Computed properties of SnHf3C2Ge2 (Pmm2)

SnHf3C2Ge2 was derived from SnSi3C2Ge2 (Pmm2; itself made from SiGe by substitution) by replacing Si by Hf.

Structure relaxed by PBEsol in the program GPAW.

Computing times, on virtual CPUs of a shared server
Method | k-points | One run
PBEsol (GPAW) | 10×8×3 | 3.3 min on 2 CPUs
One run is the wall time to compute the 8-atom cell from scratch, at fixed geometry with those k-points, plus any analysis of its bands, orbitals and charges, which differs between methods.

The cell's proportions changed by 34% as it relaxed. A machine-learned potential finds that this structure, once disturbed, distorts and gains at least 135 meV per atom. The density of states is a broadened average over interpolated bands, and can be 20% or more from the value at the Fermi level itself. The formation energy's elemental references include diamond-cubic C.

The crystal is orthorhombic (Pmm2). Its primitive cell in extended XYZ format, in Å:
8
Lattice="0 0 3.89 3.4503 0 0 0 12.2439 0" pbc="T T T"
C 1.725 1.627 0
C 1.725 7.724 0
Hf 1.725 2.603 1.945
Hf 0 6.528 0
Hf 1.725 8.582 1.945
Ge 0 4.693 1.945
Ge 0 10.778 1.945
Sn 0 0.319 0

Property | PBEsol
Formation energy (eV/atom) | 0.158
Volume per atom (Å³) | 20.54
Density of states at E_F (states/eV per atom) | 0.47

It has no band gap in PBEsol. The machine-learned potential MACE-MPA-0 has no result, as it relaxes the crystal to another structure.

In PBEsol it is unstable against its elements.